Crystal record: PdNi4 (C2/m)

The starting structure is that of Ni (Fm-3m), with 1/5 of the Ni replaced by Pd in one ordered arrangement.

VASP relaxed the cell in PBEsol, with PBE PAW potentials (Ni, Pd), a 450 eV cutoff, Gaussian smearing of 0.1 eV. A copy was also relaxed with the machine-learned potential SevenNet-0.

Computing times, on virtual CPUs of a shared Intel Xeon server
Method | k-points | One run
PBEsol (VASP) | 14×14×14 | 3.7 min on 16 CPUs
SevenNet-0 | n/a | under 1 s on 1 CPU
One run is the wall time to compute the 5-atom cell from scratch, at fixed geometry with those k-points, plus any analysis of its bands, orbitals and charges, which differs between methods.

The density of states is a broadened average over interpolated bands, and can be 20% or more from the value at the Fermi level itself. Bulk PdNi4 was computed with parallel spins. At its relaxed geometry under PBEsol, one antiparallel start ends about 60 meV per magnetic atom higher, and no other order was tried.

The crystal is monoclinic (C2/m). Its primitive cell in extended XYZ format, in Å:
5
Lattice="0 -2.5521 0 -4.1707 1.276 0.036 -1.0911 1.276 -5.3037" pbc="T T T"
Ni -3.339 0 -4.171
Ni -3.773 1.276 -2.159
Ni -1.489 -1.276 -3.109
Ni -1.923 0 -1.097
Pd 0 -1.276 0

Property | PBEsol | SevenNet-0
Formation energy (eV/atom) | 0.041 | 0.057
Spin moment per atom (μB) | 0.57 | n/a
Volume per atom (Å³) | 11.31 | 11.79
Bulk modulus (GPa) | n/a | 216
Density of states at E_F (states/eV per atom) | 1.66 | n/a

It has no band gap in PBEsol, and the states at the Fermi level are mainly Ni d. The force field EAM disagrees on the bulk modulus, giving 160 GPa.

At 0 K, SevenNet-0 finds no imaginary vibration in a supercell of 80 atoms. In PBEsol it is unstable against its elements.